MgZnSe2 (Cmmm)

This crystal was modelled from MgZnO2 (Cmmm; itself made from ZnO by substitution) by replacing O by Se.

The geometry is from PBE (GPAW, 800 eV cutoff) under symmetry constraints. Single-point runs followed with the hybrid HSE06 (VASP) and mBJ (VASP). Values from the machine-learned potential SevenNet-l3i5 follow a separate relaxation.

Computing times, on virtual CPUs of a shared server
Method | k-points | One run
PBE (GPAW) | 4×4×6 | 3.8 min on 6 CPUs
mBJ (VASP) | 4×4×6 | not given
HSE06 (VASP) | 2×2×3 | not given
SevenNet-l3i5 | n/a | under 1 s on 1 CPU
One run is the wall time to compute the 8-atom cell from scratch, at fixed geometry with those k-points, plus any analysis of its bands, orbitals and charges, which differs between methods.

In PBE, the valence edge lies off the points of symmetry and was only roughly located, which at times puts the hole mass 10% or more off.

data_MgZnSe2
_symmetry_space_group_name_H-M 'Cmmm'
_symmetry_Int_Tables_number 65
_cell_length_a 9.963
_cell_length_b 10.208
_cell_length_c 4.167
_cell_angle_alpha 90
_cell_angle_beta 90
_cell_angle_gamma 90
loop_
_atom_site_label
_atom_site_fract_x
_atom_site_fract_y
_atom_site_fract_z
Se1 0 0.1802 0.5
Se2 0.307 0 0
Mg1 0 0.3253 0
Zn1 0.1712 0 0.5

Mg has 4 Se at 2.56 to 2.62 Å; Zn has 4 Se at 2.48 to 2.51 Å.

Property | Method and value
Band gap (eV) | PBE gives 1.78, HSE06 gives 2.81, mBJ gives 3.19
Formation energy (eV/atom) | PBE gives −0.940, SevenNet-l3i5 gives −0.932
Volume per atom (Å³) | PBE gives 26.49, SevenNet-l3i5 gives 26.56
Bulk modulus (GPa) | SevenNet-l3i5 gives 45
Harmonic-mean electron mass (m_e) | PBE gives 0.157, mBJ gives 0.249
Harmonic-mean hole mass (m_e) | PBE gives 0.61
Shear modulus (GPa) | SevenNet-l3i5 gives 12
Debye temperature from elasticity (K) | SevenNet-l3i5 gives 197
Highest TO phonon at Γ (cm⁻¹) | SevenNet-l3i5 gives 286

In PBE the gap is nearly direct; the valence edge is mainly Se p; the conduction edge is mainly Zn s and Se s.

At 0 K, PBE in the program VASP finds no imaginary vibration at the zone centre.